Crystal record: Ba8Au2P2TeSeS2 (Pm)

This crystal was modelled from Ba4AuPSe2 (P2/m) by making a 2 + 2 superlattice of Se and S (100) planes (on the ordered crystal's own axes), then replacing 50% of the Se by Te in an ordered pattern.

Structure relaxed by HSE06 in the program VASP. Relaxed separately: r2SCAN (VASP).

Computing times, on virtual CPUs of a shared Intel Xeon server
Method | k-points | One run
HSE06 (VASP) | 4×2×1 | 8.3 min on 16 CPUs
r2SCAN (VASP) | 5×3×2 | 4 min on 12 CPUs
SCAN+rVV10 (VASP) | 5×3×2 | 11 min on 4 CPUs
mBJ (VASP) | 5×3×2 | 11 min on 4 CPUs
r2SCAN0 (VASP) | 3×2×1 | 3 min on 16 CPUs
One run is the wall time to compute the 16-atom cell from scratch, at fixed geometry with those k-points, plus any analysis of its bands, orbitals and charges, which differs between methods. Semilocal runs correct the energies, forces and stresses of HSE06 (VASP) for a coarse k-mesh, and a single run's time leaves them out.

Spin-orbit coupling is left out of the properties listed below, though the crystal holds Te. The formation energy's elemental references include orthorhombic P and the S8 molecule. The HSE06 k-mesh is coarse, which can put its gap about 0.05 eV off.

The crystal is monoclinic (Pm). Its primitive cell in POSCAR format:
Ba8Au2P2TeSeS2
1.0
4.6879 0 0
0 8.1048 0.0044
0 2.8967 15.4533
P S Te Se Ba Au
2 2 1 1 8 2
Direct
0.5 0.7543 0.2393
0.5 0.2459 0.7602
0.5 0.4978 0.0014
0 0.2547 0.2447
0.5 0.0013 0.499
0 0.7459 0.7548
0 0.6153 0.126
0 0.1261 0.6435
0 0.8806 0.3541
0 0.3775 0.876
0.5 0.1366 0.1342
0.5 0.6101 0.6415
0.5 0.3855 0.3536
0.5 0.8689 0.8708
0 0.9988 0.0037
0 0.5008 0.4971

Method | Band gap (eV) | Formation energy (eV/atom) | Volume per atom (Å³)
HSE06 | 0.98 | −1.551 | 36.69
r2SCAN | 0.59 | −1.652 | 36.68

In HSE06 the gap is indirect; the valence edge is mainly P p; the conduction edge is mainly Au p and Ba d. r2SCAN0 typically makes a semiconductor's gap 0.7 eV too wide. The hybrid r2SCAN0 in the program VASP disagrees on the band gap, giving 1.80 eV. PBEsol in the program GPAW disagrees on the band gap, giving 0.29 eV.

At 0 K, the machine-learned potential PET-OMAD-S finds no imaginary vibration in a supercell of 64 atoms. Its HSE06 energy of mixing from Ba4AuPSeS and Ba4AuPTeS in the Pm structure is −13 meV/atom.